Relaxed structures: Cd6S5Se

One point defect at a time was put into Cd6S5Se: S vacancy (site 2 of 5); Se-on-S antisite (site 5 of 5); Cd vacancy (site 4 of 6). The perfect cell has 36 atoms. Its lattice was held, and the atoms relaxed.

A neutral S vacancy (site 2 of 5) in Cd6S5Se (P3m1), 36-atom cell, relaxed in r2SCAN:
{"group": "P31m", "cell": {"a": 7.26, "c": 20.467}, "sites": [["Cd", "1a", 0, 0, 0.3416], ["Cd", "1a", 0, 0, 0.6667], ["Cd", "1a", 0, 0, 0.9622], ["Cd", "2b", "1/3", "2/3", 0.3343], ["Cd", "2b", "1/3", "2/3", 0.6773], ["Cd", "2b", "1/3", "2/3", 0.9972], ["Cd", "3c", 0, 0.3001, 0.8422], ["Cd", "3c", 0, 0.3247, 0.1541], ["Cd", "3c", 0, 0.3391, 0.5052], ["S", "1a", 0, 0, 0.5427], ["S", "2b", "1/3", "2/3", 0.5503], ["S", "2b", "1/3", "2/3", 0.8714], ["S", "3c", 0, 0.3166, 0.0285], ["S", "3c", 0, 0.3246, 0.716], ["S", "3c", 0, 0.3373, 0.3793], ["Se", "1a", 0, 0, 0.2104], ["Se", "2b", "1/3", "2/3", 0.2029]]}

A neutral S vacancy (site 2 of 5) in Cd6S5Se (P3m1), 36-atom cell, relaxed in PBEsol:
{"group": "P31m", "cell": {"a": 7.191, "c": 20.297}, "sites": [["Cd", "1a", 0, 0, 0.3417], ["Cd", "1a", 0, 0, 0.6667], ["Cd", "1a", 0, 0, 0.9618], ["Cd", "2b", "1/3", "2/3", 0.3343], ["Cd", "2b", "1/3", "2/3", 0.6777], ["Cd", "2b", "1/3", "2/3", 0.9968], ["Cd", "3c", 0, 0.2981, 0.8425], ["Cd", "3c", 0, 0.3244, 0.1536], ["Cd", "3c", 0, 0.3392, 0.5053], ["S", "1a", 0, 0, 0.5428], ["S", "2b", "1/3", "2/3", 0.5506], ["S", "2b", "1/3", "2/3", 0.8713], ["S", "3c", 0, 0.316, 0.0281], ["S", "3c", 0, 0.3244, 0.7163], ["S", "3c", 0, 0.3374, 0.3794], ["Se", "1a", 0, 0, 0.2105], ["Se", "2b", "1/3", "2/3", 0.2027]]}

A neutral Se-on-S antisite (site 5 of 5) in Cd6S5Se (P3m1), 36-atom cell, relaxed in r2SCAN:
{"group": "P31m", "cell": {"a": 7.26, "c": 20.467}, "sites": [["Cd", "1a", 0, 0, 0.1658], ["Cd", "1a", 0, 0, 0.503], ["Cd", "1a", 0, 0, 0.8327], ["Cd", "2b", "1/3", "2/3", 0.1607], ["Cd", "2b", "1/3", "2/3", 0.5043], ["Cd", "2b", "1/3", "2/3", 0.8301], ["Cd", "3c", 0, 0.6569, 0.9945], ["Cd", "3c", 0, 0.6654, 0.3403], ["Cd", "3c", 0, 0.668, 0.6674], ["S", "1a", 0, 0, 0.3786], ["S", "1a", 0, 0, 0.7079], ["S", "2b", "1/3", "2/3", 0.0365], ["S", "2b", "1/3", "2/3", 0.3799], ["S", "2b", "1/3", "2/3", 0.706], ["S", "3c", 0, 0.6648, 0.8702], ["S", "3c", 0, 0.6675, 0.543], ["Se", "1a", 0, 0, 0.0368], ["Se", "3c", 0, 0.6635, 0.2106]]}

A neutral Se-on-S antisite (site 5 of 5) in Cd6S5Se (P3m1), 36-atom cell, relaxed in PBEsol:
{"group": "P31m", "cell": {"a": 7.191, "c": 20.297}, "sites": [["Cd", "1a", 0, 0, 0.1657], ["Cd", "1a", 0, 0, 0.5029], ["Cd", "1a", 0, 0, 0.8327], ["Cd", "2b", "1/3", "2/3", 0.1604], ["Cd", "2b", "1/3", "2/3", 0.5043], ["Cd", "2b", "1/3", "2/3", 0.8301], ["Cd", "3c", 0, 0.6567, 0.9944], ["Cd", "3c", 0, 0.6654, 0.3403], ["Cd", "3c", 0, 0.6681, 0.6674], ["S", "1a", 0, 0, 0.3786], ["S", "1a", 0, 0, 0.708], ["S", "2b", "1/3", "2/3", 0.0365], ["S", "2b", "1/3", "2/3", 0.38], ["S", "2b", "1/3", "2/3", 0.706], ["S", "3c", 0, 0.6648, 0.8702], ["S", "3c", 0, 0.6675, 0.5431], ["Se", "1a", 0, 0, 0.0368], ["Se", "3c", 0, 0.6634, 0.2108]]}

A neutral Cd vacancy (site 4 of 6) in Cd6S5Se (P3m1), 36-atom cell, relaxed in r2SCAN:
{"group": "P31m", "cell": {"a": 7.26, "c": 20.467}, "sites": [["Cd", "1a", 0, 0, 0.3413], ["Cd", "1a", 0, 0, 0.9944], ["Cd", "2b", "1/3", "2/3", 0.3429], ["Cd", "2b", "1/3", "2/3", 0.6699], ["Cd", "2b", "1/3", "2/3", 0.9933], ["Cd", "3c", 0, 0.3252, 0.5085], ["Cd", "3c", 0, 0.3316, 0.8259], ["Cd", "3c", 0, 0.3343, 0.1601], ["S", "1a", 0, 0, 0.5487], ["S", "1a", 0, 0, 0.8707], ["S", "2b", "1/3", "2/3", 0.5431], ["S", "2b", "1/3", "2/3", 0.8695], ["S", "3c", 0, 0.3294, 0.7034], ["S", "3c", 0, 0.3324, 0.381], ["S", "3c", 0, 0.334, 0.0362], ["Se", "1a", 0, 0, 0.21], ["Se", "2b", "1/3", "2/3", 0.2112]]}

A neutral Cd vacancy (site 4 of 6) in Cd6S5Se (P3m1), 36-atom cell, relaxed in PBEsol:
{"group": "P31m", "cell": {"a": 7.191, "c": 20.297}, "sites": [["Cd", "1a", 0, 0, 0.3414], ["Cd", "1a", 0, 0, 0.9939], ["Cd", "2b", "1/3", "2/3", 0.3433], ["Cd", "2b", "1/3", "2/3", 0.6705], ["Cd", "2b", "1/3", "2/3", 0.9929], ["Cd", "3c", 0, 0.3238, 0.509], ["Cd", "3c", 0, 0.3319, 0.8253], ["Cd", "3c", 0, 0.3345, 0.1597], ["S", "1a", 0, 0, 0.5512], ["S", "1a", 0, 0, 0.8702], ["S", "2b", "1/3", "2/3", 0.5435], ["S", "2b", "1/3", "2/3", 0.869], ["S", "3c", 0, 0.3262, 0.7028], ["S", "3c", 0, 0.3321, 0.3815], ["S", "3c", 0, 0.334, 0.0359], ["Se", "1a", 0, 0, 0.2101], ["Se", "2b", "1/3", "2/3", 0.2115]]}
